Relaxed structures: NiAgIn4

Biaxial strain was applied to NiAgIn4 in the (001) plane. Positive strain is tensile. The atoms and the rest of the lattice relaxed, so that the only stress is the imposed one.

NiAgIn4 (I422), relaxed in r2SCAN:
{"group": "I422", "cell": {"a": 6.706, "c": 5.397}, "sites": [["Ag", "2a", 0, 0, 0], ["In", "8j", 0.1607, 0.3393, 0.75], ["Ni", "2b", 0, 0, 0.5]]}

NiAgIn4 (I422), -0.5% biaxial strain in the (001) plane, relaxed in PBE:
{"group": "I422", "cell": {"a": 6.757, "c": 5.51}, "sites": [["Ag", "2a", 0, 0, 0], ["In", "8j", 0.1608, 0.3392, 0.75], ["Ni", "2b", 0, 0, 0.5]]}

NiAgIn4 (I422), -0.5% biaxial strain in the (001) plane, relaxed in r2SCAN:
{"group": "I422", "cell": {"a": 6.672, "c": 5.422}, "sites": [["Ag", "2a", 0, 0, 0], ["In", "8j", 0.161, 0.339, 0.75], ["Ni", "2b", 0, 0, 0.5]]}

NiAgIn4 (I422), +0.5% biaxial strain in the (001) plane, relaxed in PBE:
{"group": "I422", "cell": {"a": 6.824, "c": 5.449}, "sites": [["Ag", "2a", 0, 0, 0], ["In", "8j", 0.1603, 0.3397, 0.75], ["Ni", "2b", 0, 0, 0.5]]}

NiAgIn4 (I422), +0.5% biaxial strain in the (001) plane, relaxed in r2SCAN:
{"group": "I422", "cell": {"a": 6.739, "c": 5.377}, "sites": [["Ag", "2a", 0, 0, 0], ["In", "8j", 0.1605, 0.3395, 0.75], ["Ni", "2b", 0, 0, 0.5]]}

NiAgIn4 (I422), +1% biaxial strain in the (001) plane, relaxed in PBE:
{"group": "I422", "cell": {"a": 6.858, "c": 5.428}, "sites": [["Ag", "2a", 0, 0, 0], ["In", "8j", 0.1601, 0.3399, 0.75], ["Ni", "2b", 0, 0, 0.5]]}

NiAgIn4 (I422), +1% biaxial strain in the (001) plane, relaxed in r2SCAN:
{"group": "I422", "cell": {"a": 6.773, "c": 5.358}, "sites": [["Ag", "2a", 0, 0, 0], ["In", "8j", 0.1603, 0.3397, 0.75], ["Ni", "2b", 0, 0, 0.5]]}

NiAgIn4 (I422), +1% biaxial strain in the (001) plane, other dimensions held, relaxed in PBE:
{"group": "I422", "cell": {"a": 6.858, "c": 5.476}, "sites": [["Ag", "2a", 0, 0, 0], ["In", "8j", 0.1606, 0.3394, 0.75], ["Ni", "2b", 0, 0, 0.5]]}

NiAgIn4 (I422), +1% biaxial strain in the (001) plane, other dimensions held, relaxed in r2SCAN:
{"group": "I422", "cell": {"a": 6.773, "c": 5.398}, "sites": [["Ag", "2a", 0, 0, 0], ["In", "8j", 0.1607, 0.3393, 0.75], ["Ni", "2b", 0, 0, 0.5]]}
